Relaxed structures: SrHfO3

The crystal structure of SrHfO3 was changed from P4/mbm to Pm-3m, Pnma or Cmcm. The composition was held, and the atoms and the lattice relaxed within each structure's symmetry.

SrHfO3 (Pnma), relaxed in r2SCAN (VASP):
{"group": "Pnma", "cell": {"a": 5.78, "b": 8.147, "c": 5.762}, "sites": [["Hf", "4b", 0, 0, 0.5], ["O", "4c", 0.0129, 0.75, 0.5657], ["O", "8d", 0.2201, 0.5345, 0.2201], ["Sr", "4c", 0.0235, 0.25, 0.9948]]}
